Relaxed structures: ScVO4

Hydrostatic pressure was applied to ScVO4. The atoms and the lattice relaxed at each pressure.

ScVO4 (I41/amd), relaxed in vdW-DF2 (VASP):
{"group": "I4_1/amd", "origin": 2, "cell": {"a": 6.907, "c": 6.292}, "sites": [["O", "16h", 0, 0.0559, 0.698], ["Sc", "4b", 0, 0.25, 0.375], ["V", "4a", 0, 0.25, 0.875]]}

ScVO4 (I41/amd), at 2 GPa, relaxed in HSE06 (our DFT code):
{"group": "I4_1/amd", "origin": 2, "cell": {"a": 6.745, "c": 6.08}, "sites": [["O", "16h", 0, 0.0576, 0.6976], ["Sc", "4b", 0, 0.25, 0.375], ["V", "4a", 0, 0.25, 0.875]]}

ScVO4 (I41/amd), at 2 GPa, relaxed in PBEsol (our DFT code):
{"group": "I4_1/amd", "origin": 2, "cell": {"a": 6.74, "c": 6.054}, "sites": [["O", "16h", 0, 0.0561, 0.6958], ["Sc", "4b", 0, 0.25, 0.375], ["V", "4a", 0, 0.25, 0.875]]}

ScVO4 (I41/amd), at 2 GPa, relaxed in r2SCAN (our DFT code):
{"group": "I4_1/amd", "origin": 2, "cell": {"a": 6.751, "c": 6.098}, "sites": [["O", "16h", 0, 0.0567, 0.6967], ["Sc", "4b", 0, 0.25, 0.375], ["V", "4a", 0, 0.25, 0.875]]}

ScVO4 (I41/amd), at 2 GPa, relaxed in HISS (our DFT code):
{"group": "I4_1/amd", "origin": 2, "cell": {"a": 6.717, "c": 6.066}, "sites": [["O", "16h", 0, 0.0582, 0.698], ["Sc", "4b", 0, 0.25, 0.375], ["V", "4a", 0, 0.25, 0.875]]}

ScVO4 (I41/amd), at 4 GPa, relaxed in HSE06 (our DFT code):
{"group": "I4_1/amd", "origin": 2, "cell": {"a": 6.717, "c": 6.062}, "sites": [["O", "16h", 0, 0.0572, 0.6973], ["Sc", "4b", 0, 0.25, 0.375], ["V", "4a", 0, 0.25, 0.875]]}

ScVO4 (I41/amd), at 4 GPa, relaxed in PBEsol (our DFT code):
{"group": "I4_1/amd", "origin": 2, "cell": {"a": 6.712, "c": 6.036}, "sites": [["O", "16h", 0, 0.0557, 0.6955], ["Sc", "4b", 0, 0.25, 0.375], ["V", "4a", 0, 0.25, 0.875]]}

ScVO4 (I41/amd), at 4 GPa, relaxed in r2SCAN (our DFT code):
{"group": "I4_1/amd", "origin": 2, "cell": {"a": 6.723, "c": 6.08}, "sites": [["O", "16h", 0, 0.0563, 0.6965], ["Sc", "4b", 0, 0.25, 0.375], ["V", "4a", 0, 0.25, 0.875]]}

ScVO4 (I41/amd), at 4 GPa, relaxed in HISS (our DFT code):
{"group": "I4_1/amd", "origin": 2, "cell": {"a": 6.69, "c": 6.049}, "sites": [["O", "16h", 0, 0.0578, 0.6977], ["Sc", "4b", 0, 0.25, 0.375], ["V", "4a", 0, 0.25, 0.875]]}

ScVO4 (I41/amd), at 6 GPa, relaxed in HSE06 (our DFT code):
{"group": "I4_1/amd", "origin": 2, "cell": {"a": 6.69, "c": 6.045}, "sites": [["O", "16h", 0, 0.0568, 0.697], ["Sc", "4b", 0, 0.25, 0.375], ["V", "4a", 0, 0.25, 0.875]]}

ScVO4 (I41/amd), at 6 GPa, relaxed in PBEsol (our DFT code):
{"group": "I4_1/amd", "origin": 2, "cell": {"a": 6.685, "c": 6.017}, "sites": [["O", "16h", 0, 0.0554, 0.6952], ["Sc", "4b", 0, 0.25, 0.375], ["V", "4a", 0, 0.25, 0.875]]}

ScVO4 (I41/amd), at 6 GPa, relaxed in HISS (our DFT code):
{"group": "I4_1/amd", "origin": 2, "cell": {"a": 6.665, "c": 6.033}, "sites": [["O", "16h", 0, 0.0574, 0.6975], ["Sc", "4b", 0, 0.25, 0.375], ["V", "4a", 0, 0.25, 0.875]]}

ScVO4 (I41/amd), at 8 GPa, relaxed in HSE06 (our DFT code):
{"group": "I4_1/amd", "origin": 2, "cell": {"a": 6.666, "c": 6.028}, "sites": [["O", "16h", 0, 0.0565, 0.6968], ["Sc", "4b", 0, 0.25, 0.375], ["V", "4a", 0, 0.25, 0.875]]}

ScVO4 (I41/amd), at 8 GPa, relaxed in PBEsol (our DFT code):
{"group": "I4_1/amd", "origin": 2, "cell": {"a": 6.661, "c": 5.999}, "sites": [["O", "16h", 0, 0.0551, 0.6949], ["Sc", "4b", 0, 0.25, 0.375], ["V", "4a", 0, 0.25, 0.875]]}

ScVO4 (I41/amd), at 8 GPa, relaxed in r2SCAN (our DFT code):
{"group": "I4_1/amd", "origin": 2, "cell": {"a": 6.673, "c": 6.044}, "sites": [["O", "16h", 0, 0.0556, 0.6959], ["Sc", "4b", 0, 0.25, 0.375], ["V", "4a", 0, 0.25, 0.875]]}

ScVO4 (I41/amd), at 8 GPa, relaxed in vdW-DF2 (VASP):
{"group": "I4_1/amd", "origin": 2, "cell": {"a": 6.788, "c": 6.199}, "sites": [["O", "16h", 0, 0.0545, 0.6966], ["Sc", "4b", 0, 0.25, 0.375], ["V", "4a", 0, 0.25, 0.875]]}

ScVO4 (I41/amd), at 8 GPa, relaxed in HISS (our DFT code):
{"group": "I4_1/amd", "origin": 2, "cell": {"a": 6.642, "c": 6.017}, "sites": [["O", "16h", 0, 0.0571, 0.6972], ["Sc", "4b", 0, 0.25, 0.375], ["V", "4a", 0, 0.25, 0.875]]}

ScVO4 (I41/amd), at 8 GPa, relaxed in optB88-vdW (SIESTA):
{"group": "I4_1/amd", "origin": 2, "cell": {"a": 6.699, "c": 6.089}, "sites": [["O", "16h", 0, 0.0546, 0.6953], ["Sc", "4b", 0, 0.25, 0.375], ["V", "4a", 0, 0.25, 0.875]]}
